Relaxed structures: KYIn2Cl6

The K and In atoms of KYIn2Cl6 were arranged in different patterns on the sites that they share. All patterns used one cell of 20 atoms with 6 of these sites, and the atoms and the lattice relaxed.

KYIn2Cl6 (R3), R3 order with 100% unlike pairs, relaxed in r2SCAN (VASP):
{"group": "R3", "cell": {"a": 7.809, "c": 18.479}, "sites": [["Cl", "9b", 0.0159, 0.42, 0.235], ["Cl", "9b", 0.0853, 0.6935, 0.07], ["In", "3a", 0, 0, 0.278], ["In", "3a", 0, 0, 0.7838], ["K", "3a", 0, 0, 0.0054], ["Y", "3a", 0, 0, 0.4956]]}

KYIn2Cl6 (R3), R3 order with 100% unlike pairs, relaxed in PBEsol (GPAW):
{"group": "R3", "cell": {"a": 7.643, "c": 18.736}, "sites": [["Cl", "9b", 0.0147, 0.4109, 0.2321], ["Cl", "9b", 0.0778, 0.6862, 0.0705], ["In", "3a", 0, 0, 0.2821], ["In", "3a", 0, 0, 0.79], ["K", "3a", 0, 0, 0.0037], ["Y", "3a", 0, 0, 0.4939]]}

KYIn2Cl6 (R3), R3 order with 100% unlike pairs, relaxed in HSE06 (VASP):
{"group": "R3", "cell": {"a": 7.788, "c": 19.535}, "sites": [["Cl", "9b", 0.0169, 0.4195, 0.23], ["Cl", "9b", 0.0884, 0.7015, 0.0733], ["In", "3a", 0, 0, 0.2862], ["In", "3a", 0, 0, 0.7876], ["K", "3a", 0, 0, 0.0006], ["Y", "3a", 0, 0, 0.4934]]}
